Relaxed structures: Sn

Films of Sn with (110) faces were cut to different thicknesses. Each has the bulk's composition, and bare surfaces. The in-plane lattice was held at the bulk's, and all atoms relaxed.

The (110) surface of Sn (I41/amd), 4.1 Å film, relaxed in PBEsol (VASP):
2
Lattice="4.413 0 0 -1.1362 2.9559 0 0 0 15.0596" pbc="T T F"
Sn -0.568 1.478 6.558
Sn 2.207 0 8.502

The (110) surface of Sn (I41/amd), 6.2 Å film, relaxed in PBEsol (VASP):
3
Lattice="4.413 0 0 -1.1362 2.9559 0 0 0 17.1192" pbc="T T F"
Sn -0.568 1.478 6.566
Sn 2.207 0 8.56
Sn 0 0 10.553

The (110) surface of Sn (I41/amd), 8.2 Å film, relaxed in PBEsol (VASP):
4
Lattice="4.413 0 0 -1.1362 2.9559 0 0 0 19.1789" pbc="T T F"
Sn -0.568 1.478 6.477
Sn 2.207 0 8.481
Sn 0 0 10.697
Sn 1.638 1.478 12.701

The (110) surface of Sn (I41/amd), 10.3 Å film, relaxed in PBEsol (VASP):
5
Lattice="4.413 0 0 -1.1362 2.9559 0 0 0 21.2385" pbc="T T F"
Sn -0.568 1.478 6.581
Sn 2.207 0 8.536
Sn 0 0 10.619
Sn 1.638 1.478 12.702
Sn -0.568 1.478 14.658
